Relaxed structures: PbSi3C4

One point defect at a time was put into PbSi3C4: C vacancy (next to 2 Si); Pb vacancy; Cu interstitial. The perfect cell has 32 atoms. Its lattice was held, and the atoms relaxed.

A neutral C vacancy (next to 2 Si) in PbSi3C4 (Pmm2), 32-atom cell, relaxed in PBEsol (VASP) (doubtful: the result may have an error that comes from the set-up or the analysis):
{"group": "Fmm2", "cell": {"a": 12.85, "b": 12.967, "c": 9.155}, "sites": [["C", "4a", 0, 0, 0.1602], ["C", "8b", 0.25, 0.25, 0.1164], ["C", "8c", 0, 0.2398, 0.1131], ["C", "8d", 0.2468, 0, 0.6635], ["C", "16e", 0.1244, 0.1396, 0.3643], ["C", "16e", 0.1249, 0.142, 0.8585], ["Pb", "8d", 0.1109, 0, 0.5184], ["Pb", "8d", 0.1266, 0, 0.9956], ["Si", "8c", 0, 0.1294, 0.2506], ["Si", "8c", 0, 0.1456, 0.7421], ["Si", "16e", 0.1248, 0.2495, 0.9953], ["Si", "16e", 0.2489, 0.1326, 0.2513]]}

A neutral Pb vacancy in PbSi3C4 (Pmm2), 32-atom cell, spin-polarized, relaxed in PBEsol (VASP):
{"group": "Fmm2", "cell": {"a": 12.85, "b": 12.967, "c": 9.155}, "sites": [["C", "8c", 0, 0.1426, 0.2246], ["C", "8c", 0, 0.1538, 0.7476], ["C", "8d", 0.0619, 0, 0.5534], ["C", "8d", 0.1362, 0, 0.0288], ["C", "16e", 0.1265, 0.2456, 0.4907], ["C", "16e", 0.2483, 0.138, 0.7337], ["Pb", "4a", 0, 0, 0.8751], ["Pb", "8d", 0.2182, 0, 0.3791], ["Si", "8b", 0.25, 0.25, 0.3669], ["Si", "8c", 0, 0.2379, 0.3782], ["Si", "16e", 0.1176, 0.1325, 0.6293], ["Si", "16e", 0.1273, 0.132, 0.1196]]}

A neutral Cu interstitial in PbSi3C4 (Pmm2), 32-atom cell, relaxed in PBEsol (VASP):
{"group": "Fmm2", "cell": {"a": 12.85, "b": 12.967, "c": 9.155}, "sites": [["C", "8c", 0, 0.1455, 0.4918], ["C", "8c", 0, 0.1456, 0.9882], ["C", "8d", 0.1296, 0, 0.7885], ["C", "8d", 0.133, 0, 0.3091], ["C", "16e", 0.1257, 0.2483, 0.2459], ["C", "16e", 0.2493, 0.1439, 0.9946], ["Cu", "4a", 0, 0, 0.9129], ["Pb", "4a", 0, 0, 0.1688], ["Pb", "4a", 0, 0, 0.6162], ["Pb", "8d", 0.2459, 0, 0.1245], ["Si", "8b", 0.25, 0.25, 0.1293], ["Si", "8c", 0, 0.2479, 0.1287], ["Si", "16e", 0.1268, 0.135, 0.3844], ["Si", "16e", 0.1286, 0.1364, 0.8776]]}
